Relaxed structures: TaNbCo4

In TaNbCo4, one Ta atom in 4 was replaced by Mn or Hf. All runs used one cell of 24 atoms, in which the atoms and the lattice relaxed.

TaNbCo4 (F-43m), spin-polarized, relaxed in PBEsol (GPAW):
{"group": "F-43m", "cell": {"a": 6.653}, "sites": [["Co", "16e", 0.1248, 0.1248, 0.6248], ["Nb", "4a", 0, 0, 0], ["Ta", "4c", 0.25, 0.25, 0.25]]}

Hf substituting for Ta in TaNbCo4 (F-43m), 1 in 4, spin-polarized, relaxed in PBEsol (GPAW):
{"group": "P-43m", "cell": {"a": 6.671}, "sites": [["Co", "4e", 0.1254, 0.1254, 0.8746], ["Co", "12i", 0.1224, 0.3735, 0.6265], ["Hf", "1b", 0.5, 0.5, 0.5], ["Nb", "4e", 0.2467, 0.2467, 0.2467], ["Ta", "3d", 0, 0, 0.5]]}
